Relaxed structures: TiSi2

In TiSi2, one Si atom in 24 was replaced by Be, Ru or Ir. All runs used one cell of 36 atoms, in which the atoms and the lattice relaxed.

Be substituting for Si in TiSi2 (Fddd), 1 in 24, relaxed in r2SCAN:
36
Lattice="0 8.2066 0 7.1569 0 4.2628 7.1606 0 -4.2692" pbc="T T T"
Ti 7.163 4.11 -4.259
Si 7.223 1.318 -4.203
Si 6.067 7.564 -2.151
Be 8.353 0.677 -2.137
Ti 5.946 2.066 -2.131
Si 8.353 3.285 -2.137
Si 5.964 4.824 -2.131
Ti 8.353 6.105 -2.137
Si 10.639 7.564 -2.122
Si 9.483 1.318 -0.071
Ti 2.397 0.002 -0.028
Ti 7.148 0.002 0.024
Si 4.772 1.312 -0.002
Si 2.376 2.738 0.012
Si 7.169 2.738 -0.016
Si 11.931 2.762 -0.005
Ti 4.772 4.096 -0.002
Ti 9.542 4.11 -0.015
Si 2.395 5.442 -0.007
Si 7.15 5.442 0.003
Si 11.931 5.444 -0.005
Si 0.024 6.884 0.011
Si 4.772 6.89 -0.002
Si 9.521 6.884 -0.015
Ti 11.931 8.197 -0.005
Si 10.729 0.736 2.1
Ti 8.351 2.05 2.129
Ti 3.599 2.066 2.127
Si 5.977 3.39 2.132
Si 10.725 3.39 2.126
Si 3.581 4.824 2.126
Si 8.351 4.816 2.129
Ti 5.962 6.168 2.139
Ti 10.74 6.168 2.12
Si 8.351 7.497 2.129
Si 5.973 0.736 2.158

Be substituting for Si in TiSi2 (Fddd), 1 in 24, relaxed in PBEsol:
36
Lattice="0 8.1594 0 7.1271 0 4.2511 7.1302 0 -4.2563" pbc="T T T"
Si 7.193 1.316 -4.187
Ti 7.132 4.085 -4.247
Be 8.318 0.671 -2.13
Ti 5.923 2.054 -2.124
Si 8.318 3.279 -2.13
Si 5.941 4.789 -2.125
Ti 8.318 6.074 -2.13
Si 6.038 7.528 -2.143
Si 10.597 7.528 -2.117
Si 9.442 1.316 -0.073
Ti 2.385 0.003 -0.025
Ti 7.12 0.003 0.022
Si 4.752 1.316 -0.002
Si 2.37 2.718 0.009
Si 7.135 2.718 -0.012
Si 11.881 2.732 -0.004
Ti 4.752 4.075 -0.002
Ti 9.503 4.085 -0.013
Si 2.384 5.42 -0.006
Si 7.121 5.42 0.003
Si 11.881 5.421 -0.004
Si 0.021 6.832 0.009
Si 4.752 6.842 -0.002
Si 9.484 6.832 -0.012
Ti 11.881 8.148 -0.004
Si 10.684 0.721 2.095
Ti 8.316 2.038 2.124
Ti 3.582 2.054 2.121
Si 5.949 3.38 2.127
Si 10.683 3.38 2.121
Si 3.564 4.789 2.122
Si 8.316 4.779 2.124
Ti 5.937 6.132 2.132
Ti 10.695 6.132 2.116
Si 8.316 7.463 2.124
Si 5.947 0.721 2.152

Be substituting for Si in TiSi2 (Fddd), 1 in 24, relaxed in HSE06:
36
Lattice="0 8.2026 0 7.1428 0 4.2423 7.1474 0 -4.25" pbc="T T T"
Si 7.209 1.325 -4.182
Ti 7.15 4.11 -4.239
Be 8.337 0.671 -2.128
Ti 5.936 2.068 -2.12
Si 8.337 3.302 -2.128
Si 5.953 4.808 -2.121
Ti 8.337 6.097 -2.128
Si 6.062 7.576 -2.142
Si 10.612 7.576 -2.113
Si 9.465 1.325 -0.073
Ti 2.392 0.003 -0.029
Ti 7.135 0.003 0.024
Si 4.763 1.321 -0.003
Si 2.372 2.725 0.009
Si 7.155 2.725 -0.015
Si 11.909 2.742 -0.006
Ti 4.763 4.091 -0.003
Ti 9.524 4.11 -0.016
Si 2.391 5.455 -0.008
Si 7.136 5.455 0.003
Si 11.909 5.455 -0.006
Si 0.025 6.867 0.011
Si 4.763 6.879 -0.003
Si 9.502 6.867 -0.016
Ti 11.909 8.186 -0.006
Si 5.958 0.723 2.149
Si 10.712 0.723 2.088
Ti 8.335 2.046 2.119
Ti 3.591 2.068 2.115
Si 5.965 3.399 2.123
Si 10.704 3.399 2.114
Si 3.574 4.808 2.116
Si 8.335 4.799 2.119
Ti 5.95 6.165 2.129
Ti 10.72 6.165 2.108
Si 8.335 7.508 2.119

Ru substituting for Si in TiSi2 (Fddd), 1 in 24, relaxed in r2SCAN:
36
Lattice="0 8.2055 0 7.1665 0 4.2391 7.2177 0 -4.325" pbc="T T T"
Si 7.294 1.361 -4.264
Ti 7.221 4.137 -4.306
Si 7.247 6.932 -4.304
Ru 8.404 0.363 -2.191
Ti 5.997 2.047 -2.168
Si 8.404 3.145 -2.191
Si 5.983 4.832 -2.171
Ti 8.404 6.064 -2.191
Si 6.021 7.538 -2.17
Si 10.786 7.538 -2.212
Ti 2.441 0.043 -0.087
Ti 11.987 0.011 -0.072
Si 9.513 1.361 -0.118
Si 11.987 2.792 -0.072
Ti 9.586 4.137 -0.077
Si 11.987 5.443 -0.072
Si 9.561 6.932 -0.079
Ti 7.148 0.043 0.03
Si 4.795 1.331 -0.029
Si 2.404 2.798 -0.023
Si 7.185 2.798 -0.034
Ti 4.795 4.108 -0.029
Si 2.424 5.433 -0.037
Si 7.165 5.433 -0.02
Si 4.795 6.884 -0.029
Si 10.772 0.747 2.029
Ti 3.593 2.047 2.11
Ti 8.378 2.055 2.091
Si 5.997 3.394 2.118
Si 10.759 3.394 2.064
Si 3.606 4.832 2.113
Si 8.378 4.828 2.091
Ti 5.979 6.172 2.128
Ti 10.777 6.172 2.054
Si 8.378 7.498 2.091
Si 5.984 0.747 2.153

Ru substituting for Si in TiSi2 (Fddd), 1 in 24, relaxed in PBEsol:
36
Lattice="0 8.1556 0 7.1318 0 4.2312 7.1803 0 -4.3127" pbc="T T T"
Si 7.254 1.358 -4.26
Ti 7.183 4.108 -4.297
Ru 8.361 0.392 -2.184
Ti 5.973 2.027 -2.162
Si 8.361 3.157 -2.184
Si 5.961 4.786 -2.163
Ti 8.361 6.049 -2.184
Si 5.989 7.49 -2.163
Ti 2.424 0.041 -0.08
Ti 11.927 0.011 -0.068
Si 9.468 1.358 -0.107
Si 11.927 2.76 -0.068
Ti 9.538 4.108 -0.07
Si 11.927 5.419 -0.068
Si 9.52 6.871 -0.067
Ti 7.118 0.041 0.026
Si 4.771 1.334 -0.027
Si 2.394 2.773 -0.024
Si 7.147 2.773 -0.03
Ti 4.771 4.087 -0.027
Si 2.408 5.415 -0.034
Si 7.133 5.415 -0.02
Si 4.771 6.834 -0.027
Si 0.021 6.871 0.013
Si 10.72 0.731 2.032
Si 5.953 0.731 2.145
Ti 3.568 2.027 2.108
Ti 8.337 2.046 2.088
Si 5.963 3.382 2.113
Si 10.71 3.382 2.064
Si 3.58 4.786 2.109
Si 8.337 4.789 2.088
Ti 5.947 6.132 2.121
Ti 10.726 6.132 2.056
Si 3.553 7.49 2.109
Si 8.337 7.461 2.088

Ru substituting for Si in TiSi2 (Fddd), 1 in 24, relaxed in HSE06:
36
Lattice="0 8.2021 0 7.1542 0 4.214 7.2089 0 -4.3053" pbc="T T T"
Ti 7.211 4.142 -4.285
Si 7.241 6.918 -4.277
Si 7.29 1.369 -4.229
Ru 8.392 0.308 -2.183
Ti 5.988 2.055 -2.155
Si 8.392 3.157 -2.183
Si 5.973 4.82 -2.161
Ti 8.392 6.04 -2.183
Si 6.009 7.558 -2.16
Ti 11.969 0.002 -0.076
Ti 2.441 0.052 -0.09
Si 9.494 1.369 -0.137
Si 11.969 2.773 -0.076
Ti 9.573 4.142 -0.081
Si 11.969 5.451 -0.076
Si 9.544 6.918 -0.089
Ti 7.135 0.052 0.029
Si 4.788 1.342 -0.03
Si 2.405 2.792 -0.027
Si 7.171 2.792 -0.034
Ti 4.788 4.105 -0.03
Si 2.424 5.437 -0.043
Si 7.151 5.437 -0.018
Si 4.788 6.872 -0.03
Si 10.754 0.741 2.005
Si 10.74 3.4 2.046
Ti 10.76 6.171 2.035
Si 5.976 0.741 2.148
Ti 8.365 2.047 2.077
Ti 3.587 2.055 2.094
Si 5.99 3.4 2.108
Si 3.602 4.82 2.1
Si 8.365 4.816 2.077
Ti 5.969 6.171 2.118
Si 8.365 7.506 2.077
Si 3.566 7.558 2.099

Ir substituting for Si in TiSi2 (Fddd), 1 in 24, relaxed in r2SCAN:
36
Lattice="0 8.2122 0 7.1649 0 4.2511 7.2073 0 -4.322" pbc="T T T"
Si 7.276 1.349 -4.279
Ti 7.208 4.126 -4.305
Ir 8.394 0.464 -2.185
Ti 6.001 2.05 -2.165
Si 8.394 3.203 -2.185
Si 5.982 4.839 -2.166
Ti 8.394 6.094 -2.185
Si 6.032 7.533 -2.177
Si 10.757 7.533 -2.193
Ti 2.442 0.026 -0.097
Ti 11.977 0.008 -0.059
Si 9.512 1.349 -0.09
Si 11.977 2.795 -0.059
Ti 9.581 4.126 -0.064
Si 11.977 5.446 -0.059
Si 9.568 6.911 -0.051
Ti 7.139 0.026 0.05
Si 4.791 1.326 -0.024
Si 2.403 2.796 -0.026
Si 7.178 2.796 -0.022
Ti 4.791 4.117 -0.024
Si 2.415 5.446 -0.029
Si 7.166 5.446 -0.018
Si 0.013 6.911 0.003
Si 4.791 6.898 -0.024
Si 10.777 0.745 2.049
Ti 3.581 2.05 2.118
Ti 8.373 2.052 2.102
Si 5.992 3.397 2.121
Si 10.754 3.397 2.083
Si 3.599 4.839 2.119
Si 8.373 4.824 2.102
Ti 5.974 6.169 2.128
Ti 10.773 6.169 2.076
Si 8.373 7.504 2.102
Si 5.969 0.745 2.155

Ir substituting for Si in TiSi2 (Fddd), 1 in 24, relaxed in PBEsol:
36
Lattice="0 8.1647 0 7.1307 0 4.2489 7.1655 0 -4.3072" pbc="T T T"
Ti 7.165 4.094 -4.296
Ir 8.348 0.522 -2.173
Ti 5.975 2.031 -2.159
Ti 10.721 2.031 -2.187
Si 8.348 3.224 -2.173
Si 5.959 4.793 -2.157
Ti 8.348 6.093 -2.173
Si 5.999 7.489 -2.168
Si 10.698 7.489 -2.178
Ti 2.421 0.019 -0.085
Si 9.469 1.344 -0.066
Ti 9.532 4.094 -0.05
Ti 7.11 0.019 0.047
Ti 11.914 0.005 -0.049
Si 0.061 1.344 0.027
Si 4.765 1.328 -0.019
Si 2.389 2.768 -0.024
Si 7.142 2.768 -0.015
Si 11.914 2.764 -0.049
Ti 4.765 4.097 -0.019
Si 2.396 5.429 -0.022
Si 7.135 5.429 -0.017
Si 11.914 5.42 -0.049
Si 4.765 6.847 -0.019
Si 9.525 6.848 -0.034
Si 5.939 0.727 2.149
Si 10.723 0.727 2.061
Ti 8.331 2.044 2.105
Si 5.957 3.387 2.119
Si 10.704 3.387 2.091
Si 3.572 4.793 2.118
Si 8.331 4.786 2.105
Ti 5.942 6.13 2.124
Ti 10.72 6.13 2.086
Si 8.331 7.468 2.105
Si 7.136 6.848 4.244

Ir substituting for Si in TiSi2 (Fddd), 1 in 24, relaxed in r2SCAN+D3(BJ)-ATM:
36
Lattice="0 8.1696 0 7.133 0 4.2356 7.1768 0 -4.3089" pbc="T T T"
Ti 7.177 4.105 -4.292
Ir 8.358 0.463 -2.179
Ti 5.976 2.038 -2.16
Si 8.358 3.194 -2.179
Si 5.957 4.81 -2.16
Ti 8.358 6.062 -2.179
Si 5.999 7.492 -2.168
Si 10.717 7.492 -2.19
Ti 2.431 0.026 -0.096
Ti 11.925 0.01 -0.061
Si 9.475 1.344 -0.087
Si 11.925 2.779 -0.061
Ti 9.54 4.105 -0.065
Si 11.925 5.419 -0.061
Si 9.527 6.874 -0.052
Ti 7.109 0.026 0.047
Si 0.065 1.344 0.039
Si 4.77 1.321 -0.024
Si 2.393 2.781 -0.026
Si 7.147 2.781 -0.023
Ti 4.77 4.097 -0.024
Si 2.405 5.42 -0.029
Si 7.135 5.42 -0.02
Si 0.013 6.874 0.003
Si 4.77 6.858 -0.024
Si 10.729 0.738 2.041
Si 5.944 0.738 2.146
Ti 3.564 2.038 2.111
Ti 8.336 2.042 2.093
Si 5.965 3.381 2.113
Si 10.708 3.381 2.074
Si 3.583 4.81 2.111
Si 8.336 4.798 2.093
Ti 5.948 6.135 2.12
Ti 10.725 6.135 2.067
Si 8.336 7.465 2.093

Ir substituting for Si in TiSi2 (Fddd), 1 in 24, relaxed in HSE06:
36
Lattice="0 8.2062 0 7.1569 0 4.2241 7.2049 0 -4.304" pbc="T T T"
Ti 7.204 4.131 -4.284
Si 7.28 1.36 -4.243
Ir 8.39 0.395 -2.179
Ti 5.998 2.058 -2.155
Si 8.39 3.206 -2.179
Si 5.975 4.826 -2.158
Ti 8.39 6.066 -2.179
Si 6.023 7.55 -2.166
Si 10.757 7.55 -2.191
Ti 2.447 0.037 -0.106
Ti 11.968 0.001 -0.067
Si 9.499 1.36 -0.114
Si 11.968 2.776 -0.067
Ti 9.575 4.131 -0.073
Si 11.968 5.452 -0.067
Si 9.559 6.9 -0.062
Si 4.787 1.339 -0.027
Si 2.407 2.789 -0.029
Si 7.168 2.789 -0.024
Ti 4.787 4.113 -0.027
Si 2.418 5.448 -0.037
Si 7.156 5.448 -0.016
Si 0.015 6.9 0.009
Si 4.787 6.885 -0.027
Ti 7.127 0.037 0.053
Si 10.768 0.735 2.021
Si 5.964 0.735 2.15
Ti 8.366 2.043 2.085
Ti 3.577 2.058 2.102
Si 5.989 3.404 2.11
Si 10.743 3.404 2.061
Si 3.6 4.826 2.104
Si 8.366 4.812 2.085
Ti 5.968 6.163 2.116
Ti 10.763 6.163 2.054
Si 8.366 7.512 2.085
